TiNb2Al2 (P4/mbm)

This crystal was built from TiMo2Al2 (P4/mbm) by replacing Mo by Nb.

Method
Our DFT code relaxed the cell in r2SCAN, with our DFT code's soft PAW datasets, plane waves to 500 eV, Gaussian smearing of 0.1 eV. A copy was also relaxed with the hybrid HSE06 (our DFT code), PBEsol (our DFT code) and the hybrid HSEsol+SOC (our DFT code).

Computing times, on virtual CPUs of a shared Intel Xeon server
Method | k-points | One run
r2SCAN (our DFT code) | 5×5×10 | 76 s on 1 CPU
PBEsol (our DFT code) | 5×5×10 | 51 s on 1 CPU
SCAN (VASP) | 5×5×10 | not given
mBEEF (VASP) | 5×5×10 | not given
HSE06 (our DFT code) | 5×5×10 | 53 s on 6 CPUs
HSEsol+SOC (our DFT code) | 5×5×10 | 6.5 min on 16 CPUs
One run is the wall time to compute the 10-atom cell from scratch, at fixed geometry with those k-points, plus any analysis of its bands, orbitals and charges, which differs between methods.

HSE06 tends to make a metal's bands too wide and its moments too large, so a GGA is often nearer to measurement. HSEsol+SOC tends to make a metal's bands too wide and its moments too large, so a GGA is often nearer to measurement. HSEsol is HSE06's screened hybrid on PBEsol in place of PBE. The density of states is a broadened average over interpolated bands, and can be 20% or more from the value at the Fermi level itself.

Structure
Tetragonal, P4/mbm (No. 127), with a = 7.013 Å, c = 3.458 Å
Al 4g (0.126, 0.374, 0)
Ti 2a (0, 0, 0)
Nb 4h (0.327, 0.173, 1/2)

Properties
Property | Method and value
Formation energy (eV/atom) | r2SCAN gives −0.331, HSE06 gives −0.355, PBEsol gives −0.257
Volume per atom (Å³) | r2SCAN gives 17.01, HSE06 gives 16.82, PBEsol gives 16.71, HSEsol+SOC gives 16.52
Bulk modulus (GPa) | PBEsol gives 150
Density of states at E_F (states/eV per atom) | r2SCAN gives 0.73, HSE06 gives 0.51, PBEsol gives 0.78, HSEsol+SOC gives 0.50
Shear modulus (GPa) | PBEsol gives 99
Debye temperature from elasticity (K) | PBEsol gives 537
Highest phonon at Γ (cm⁻¹) | HSE06 gives 475, PBEsol gives 470

It has no band gap in r2SCAN, and the states at the Fermi level are mainly Nb d and Ti d. It has none in HSE06 or HSEsol+SOC either.

Stability
At 0 K, PBEsol finds an imaginary vibration in a supercell of 160 atoms, which may only come from too few k-points, though HSE06 finds no imaginary vibration at the zone centre.